Tetragonal Rb6O2ClI from first principles

Rb6O2ClI was derived from K6O2BrI (P4/mmm; itself made from K3OI by substitution) by replacing K by Na, then replacing Br by Cl, then replacing Na by Rb.

The geometry is from PBE (VASP, 520 eV cutoff) under symmetry constraints. Single-point runs followed with the hybrid HSE06@PBE (GPAW) and r2SCAN (VASP). Values from the machine-learned potential MACE-MPA-0 follow a separate relaxation.

Computing times, on virtual CPUs of a shared server
Method | k-points | One run
PBE (VASP) | 5×5×2 | not given
r2SCAN (VASP) | 5×5×2 | not given
HSE06@PBE (GPAW) | 3×3×1 | 1.7 min on 4 CPUs
MACE-MPA-0 | n/a | 3.8 s on 1 CPU
One run is the wall time to compute the 10-atom cell from scratch, at fixed geometry with those k-points, plus any analysis of its bands, orbitals and charges, which differs between methods.

Spin-orbit coupling is left out of the properties listed below, though the crystal holds I. The formation energy's elemental references include the I2 molecule.

Property | Method and value
Band gap (eV) | PBE gives 0.49, HSE06@PBE gives 1.89, r2SCAN gives 0.86
Formation energy (eV/atom) | PBE gives −1.275, MACE-MPA-0 gives −1.353
Volume per atom (Å³) | PBE gives 35.08, MACE-MPA-0 gives 34.39
Bulk modulus (GPa) | MACE-MPA-0 gives 19
Harmonic-mean electron mass (m_e) | PBE gives 0.315
Harmonic-mean hole mass (m_e) | PBE gives 1.03

In PBE the gap is direct; the valence edge is mainly O p.

At 0 K, MACE-MPA-0 finds a vibration that is very soft or unstable.

data_Rb6O2ClI
_symmetry_space_group_name_H-M 'P4/mmm'
_symmetry_Int_Tables_number 123
_cell_length_a 5.598
_cell_length_b 5.598
_cell_length_c 11.193
_cell_angle_alpha 90
_cell_angle_beta 90
_cell_angle_gamma 90
loop_
_atom_site_label
_atom_site_fract_x
_atom_site_fract_y
_atom_site_fract_z
O1 0 0 0.2472
Rb1 0 0 0
Rb2 0 0.5 0.2417
Rb3 0 0 0.5
Cl1 0.5 0.5 0
I1 0.5 0.5 0.5